Relaxed structures: Fe2ZnAl

In Fe2ZnAl, a fraction x of the Fe atoms was replaced by Mn. Every composition used one cell of 8 atoms with 4 of these sites, and the atoms and the lattice relaxed.

Fe2ZnAl (P4/mmm), spin-polarized, relaxed in r2SCAN:
{"group": "P4/mmm", "cell": {"a": 3.633, "c": 3.848}, "sites": [["Al", "1c", 0.5, 0.5, 0], ["Fe", "2e", 0, 0.5, 0.5], ["Zn", "1a", 0, 0, 0]]}

Fe2ZnAl (P4/mmm), spin-polarized, relaxed in HSE06:
{"group": "P4/mmm", "cell": {"a": 3.679, "c": 3.981}, "sites": [["Al", "1c", 0.5, 0.5, 0], ["Fe", "2e", 0, 0.5, 0.5], ["Zn", "1a", 0, 0, 0]]}

MnFe3Zn2Al2 (Fmmm), spin-polarized, relaxed in PBEsol:
{"group": "Fmmm", "cell": {"a": 7.251, "b": 7.328, "c": 7.382}, "sites": [["Al", "8c", 0, 0.25, 0.25], ["Fe", "4a", 0, 0, 0], ["Fe", "8e", 0.25, 0.25, 0], ["Mn", "4b", 0, 0, 0.5], ["Zn", "8d", 0.25, 0, 0.25]]}

MnFeZnAl (Pmmm), spin-polarized, relaxed in r2SCAN:
{"group": "Pmmm", "cell": {"a": 3.627, "b": 3.798, "c": 3.814}, "sites": [["Al", "1f", 0.5, 0.5, 0], ["Fe", "1g", 0, 0.5, 0.5], ["Mn", "1d", 0.5, 0, 0.5], ["Zn", "1a", 0, 0, 0]]}

MnFeZnAl (Pmmm), spin-polarized, relaxed in PBEsol:
{"group": "Pmmm", "cell": {"a": 3.628, "b": 3.683, "c": 3.707}, "sites": [["Al", "1d", 0.5, 0, 0.5], ["Fe", "1g", 0, 0.5, 0.5], ["Mn", "1f", 0.5, 0.5, 0], ["Zn", "1a", 0, 0, 0]]}

MnFeZnAl (Pmmm), spin-polarized, relaxed in HSE06:
{"group": "Pmmm", "cell": {"a": 3.725, "b": 3.92, "c": 3.928}, "sites": [["Al", "1f", 0.5, 0.5, 0], ["Fe", "1g", 0, 0.5, 0.5], ["Mn", "1d", 0.5, 0, 0.5], ["Zn", "1a", 0, 0, 0]]}
